Relaxed structures: BeSnPBi

In BeSnPBi, a fraction x of the Bi atoms was replaced by Sb. Every composition used one cell of 16 atoms with 4 of these sites, and the atoms and the lattice relaxed.

BeSnPBi (Cc), relaxed in HSE06:
{"group": "Cc", "cell": {"a": 8.235, "b": 8.236, "c": 7.034, "beta": 124.92}, "sites": [["Be", "4a", 0.0162, 0.0903, 0.9988], ["Bi", "4a", 0.1481, 0.3445, 0.2524], ["P", "4a", 0.092, 0.1017, 0.7481], ["Sn", "4a", 0.4684, 0.14, 0.0007]]}

Be4Sn4P4Bi3Sb (P1), relaxed in PBEsol:
16
Lattice="0.0537 -4.0923 5.7341 0.0512 4.0858 5.7295 -8.1718 0.0025 -0.0296" pbc="T T T"
P -1.744 0.83 1.442
Sn -5.863 -1.135 2.834
Be -2.174 -0.717 2.87
Bi -0.171 -1.3 4.292
P -3.789 -0.807 4.301
Bi -4.249 2.793 4.253
Sn -3.782 -2.947 5.715
Be -4.196 0.735 5.727
Sn -7.86 1.149 5.688
Be -0.015 -3.352 5.787
Sb -6.211 -2.835 7.133
Bi -2.181 1.302 7.135
P -5.797 0.81 7.158
Be -6.209 -0.798 8.53
Sn -1.688 -1.129 8.596
P -7.777 -0.809 10.018

Be4Sn4P4Bi3Sb (P1), relaxed in r2SCAN:
16
Lattice="0.062 -4.1196 5.774 0.0586 4.1129 5.7692 -8.2341 0.0034 -0.0405" pbc="T T T"
P -1.773 0.844 1.446
Sn -5.908 -1.147 2.85
Be -2.181 -0.732 2.885
Bi -0.153 -1.283 4.326
P -3.828 -0.824 4.322
Bi -4.261 2.835 4.281
Sn -7.916 1.164 5.72
Be -0.005 -3.365 5.824
Sn -3.808 -2.963 5.752
Be -4.213 0.749 5.758
Sb -6.236 -2.876 7.178
P -5.846 0.829 7.193
Bi -2.174 1.285 7.186
Be -6.237 -0.806 8.581
Sn -1.693 -1.144 8.656
P -7.839 -0.825 10.072

Be2Sn2P2BiSb (P1), relaxed in HSE06:
16
Lattice="0.0575 -4.0894 5.7402 0.052 4.0764 5.731 -8.1702 0.0055 -0.033" pbc="T T T"
P -1.774 0.837 1.433
Sn -5.858 -1.124 2.849
Be -2.17 -0.797 2.818
Bi -0.161 -1.275 4.29
P -3.782 -0.812 4.297
Bi -4.249 2.81 4.269
Sn -3.791 -2.931 5.717
Sn -7.879 1.155 5.696
Be -0.02 -3.323 5.787
Be -4.108 0.763 5.766
Sb -6.204 -2.846 7.139
P -5.804 0.834 7.152
Sb -2.122 1.234 7.151
Be -6.201 -0.801 8.538
Sn -1.718 -1.133 8.601
P -7.812 -0.816 10.016

Be2Sn2P2BiSb (P1), relaxed in PBEsol:
16
Lattice="0.0534 -4.0764 5.7213 0.0486 4.0639 5.7124 -8.1395 0.0048 -0.0278" pbc="T T T"
P -1.751 0.821 1.435
Sn -5.833 -1.116 2.842
Be -2.176 -0.784 2.809
Bi -0.18 -1.294 4.272
P -3.753 -0.793 4.289
Bi -4.252 2.778 4.254
Sn -3.775 -2.925 5.696
Sn -7.847 1.147 5.678
Be -0.028 -3.326 5.774
Be -4.1 0.747 5.756
Sb -6.197 -2.817 7.115
P -5.77 0.817 7.138
Sb -2.13 1.251 7.125
Be -6.195 -0.788 8.512
Sn -1.712 -1.124 8.572
P -7.772 -0.797 9.992

Be2Sn2P2BiSb (P1), relaxed in r2SCAN:
16
Lattice="0.0601 -4.1047 5.7603 0.0538 4.0917 5.7511 -8.2005 0.0063 -0.036" pbc="T T T"
P -1.778 0.838 1.438
Be -2.182 -0.795 2.826
Sn -5.877 -1.127 2.857
Bi -0.161 -1.28 4.305
P -3.792 -0.811 4.311
Bi -4.265 2.821 4.282
Sn -3.802 -2.941 5.734
Sn -7.905 1.16 5.711
Be -0.02 -3.341 5.81
Be -4.123 0.76 5.787
Sb -6.223 -2.857 7.162
P -5.822 0.835 7.176
Sb -2.126 1.238 7.175
Sn -1.72 -1.137 8.63
Be -6.225 -0.799 8.564
P -7.835 -0.814 10.049

Be4Sn4P4BiSb3 (P1), relaxed in PBEsol:
16
Lattice="0.0488 -4.0562 5.7023 0.0466 4.0503 5.6981 -8.1083 0.0022 -0.0233" pbc="T T T"
P -1.726 0.806 1.43
Sn -5.828 -1.114 2.837
Be -2.093 -0.798 2.846
Bi -4.247 2.762 4.244
Sb -0.136 -1.244 4.264
P -3.737 -0.8 4.279
Be -0.045 -3.241 5.701
Sn -3.759 -2.924 5.693
Be -4.097 0.74 5.745
Sn -7.844 1.138 5.663
Sb -6.19 -2.804 7.086
P -5.772 0.805 7.121
Sb -2.138 1.246 7.116
Sn -1.718 -1.127 8.542
Be -6.189 -0.795 8.492
P -7.761 -0.787 9.965

Be4Sn4P4BiSb3 (P1), relaxed in r2SCAN:
16
Lattice="0.0538 -4.0853 5.7412 0.051 4.0792 5.7368 -8.1693 0.0028 -0.0297" pbc="T T T"
P -1.753 0.825 1.436
Sn -5.873 -1.126 2.853
Be -2.104 -0.809 2.862
Sb -0.119 -1.234 4.295
P -3.779 -0.817 4.303
Bi -4.26 2.805 4.274
Be -0.037 -3.26 5.74
Sn -3.787 -2.94 5.731
Sn -7.903 1.148 5.696
Be -4.122 0.754 5.777
Sb -6.216 -2.843 7.134
P -5.825 0.822 7.161
Sb -2.135 1.235 7.165
Be -6.221 -0.805 8.546
Sn -1.727 -1.138 8.6
P -7.825 -0.807 10.022

BeSnPSb (Cc), relaxed in HSE06:
{"group": "Cc", "cell": {"a": 8.109, "b": 8.102, "c": 6.96, "beta": 125.0}, "sites": [["Be", "4a", 0.0118, 0.1007, 0.9996], ["P", "4a", 0.0932, 0.1001, 0.7487], ["Sb", "4a", 0.1464, 0.3482, 0.2516], ["Sn", "4a", 0.4732, 0.1392, 0.0001]]}
